Crystal record: NaNiSi3O8 (P-1)

The starting structure is that of NaAlSi3O8 (P-1), with Al replaced by Ni.

VASP relaxed the atoms and the lattice in PBE+U, with PBE PAW potentials (O, Na_pv, Si, Ni_pv), a 520 eV cutoff, Gaussian smearing of 0.05 eV, U = 6.2 eV on Ni d and 4×4×4 k-points along the computed cell's own vectors. r2SCAN was run once at that geometry, with no U, from the same starting spins. The spins are collinear and spin–orbit coupling is left out, so no moment has an orbital part. An atom's moment is the part within a sphere round it, so the atoms' moments needn't add up to the cell's. In a test, such moments on V to Ni lay typically 0.2 to 0.4 μB from measured ordered moments. In a test, a search of spin orders like the one below ended with antiparallel spins for three in four known antiferromagnets, and with parallel ones for seven in eight ferromagnets.

Computing times, on virtual CPUs of a shared Intel Xeon server
Method | k-points | Work | Runs | Total CPU time
PBE+U (VASP) | 4×4×4 | 1 cell of 26 atoms, relaxed | 10 | 12 h
r2SCAN (VASP) | 4×4×4 | 1 cell of 26 atoms, fixed geometry | 1 | 2.4 h
A total includes any relaxation, mostly from another method's geometry, and further runs for band edges, spin states, other properties or references, whose cells and meshes can differ.

The PBE+U formation energy is against the pure elements, each relaxed by the same method but with no U on Ni. It includes the fitted corrections of Wang et al. (2021) that the Materials Project uses: −0.687 eV for each O and −2.541 eV for each Ni. In a test on known compounds, such values lay typically 0.05 eV per atom from measured enthalpies, and over 0.18 in one case of ten. It doesn't show whether the crystal is stable against other compounds.

The crystal is triclinic (P-1). Its 26-atom cell in JSON:
{"lattice_angstrom": [[7.3111, -0.0161, 0.0256], [-1.3926, 7.3832, -0.009], [-2.3314, -3.8186, 6.4809]], "species": ["O", "O", "O", "O", "O", "O", "O", "O", "O", "O", "O", "O", "O", "O", "O", "O", "Na", "Na", "Si", "Si", "Si", "Si", "Si", "Si", "Ni", "Ni"], "fractional": [[0.0429, 0.1141, 0.8667], [0.9571, 0.8859, 0.1333], [0.7197, 0.408, 0.4087], [0.2803, 0.592, 0.5913], [0.8213, 0.2989, 0.0884], [0.1787, 0.7011, 0.9116], [0.7331, 0.0287, 0.3331], [0.2669, 0.9713, 0.6669], [0.7302, 0.3027, 0.6865], [0.2698, 0.6973, 0.3135], [0.7702, 0.6678, 0.2746], [0.2298, 0.3322, 0.7254], [0.6113, 0.8872, 0.6718], [0.3887, 0.1128, 0.3282], [0.5569, 0.6918, 0.9524], [0.4431, 0.3082, 0.0476], [0.8612, 0.7301, 0.7521], [0.1388, 0.2699, 0.2479], [0.7572, 0.8192, 0.1742], [0.2428, 0.1808, 0.8258], [0.6882, 0.417, 0.196], [0.3118, 0.583, 0.804], [0.6387, 0.2049, 0.4376], [0.3613, 0.7951, 0.5624], [0.7939, 0.1598, 0.8193], [0.2061, 0.8402, 0.1807]]}

Spin moments in μB, in the same order of atoms:
PBE+U: 0.12 −0.12 0.00 0.00 0.14 −0.14 0.00 0.00 0.17 −0.17 0.00 0.00 0.16 −0.16 0.00 0.00 0.00 0.00 −0.01 0.01 0.01 −0.01 0.00 0.00 2.15 −2.15
r2SCAN: 0.14 −0.14 0.01 −0.01 0.17 −0.17 0.00 0.00 0.20 −0.20 0.00 0.00 0.19 −0.19 0.00 0.00 0.00 0.00 −0.01 0.01 0.01 −0.01 0.00 0.00 2.02 −2.02

Property | Method and value
Net spin moment of the 26-atom cell | PBE+U gives 0.00 μB, r2SCAN gives 0.00 μB
Formation energy | PBE+U gives −2.666 eV/atom
Volume | PBE+U gives 13.46 Å³ per atom

In PBE+U the state given has antiparallel spins that cancel, and a gap at the computed k-points. Its spins started with sizes of 3 μB on Ni. The crystal was first relaxed from a start with parallel spins, and one other pattern of signs was then tried at that geometry. That lay 11 meV per atom of Ni below the first state, so it was relaxed in its turn and is the one given. The first had parallel spins, with a net moment of 6.00 μB for this cell. An order that wasn't tried may lie lower. The relaxation kept the symmetry of the atoms and their starting spins. Any distortions of under 0.02 Å were then averaged out.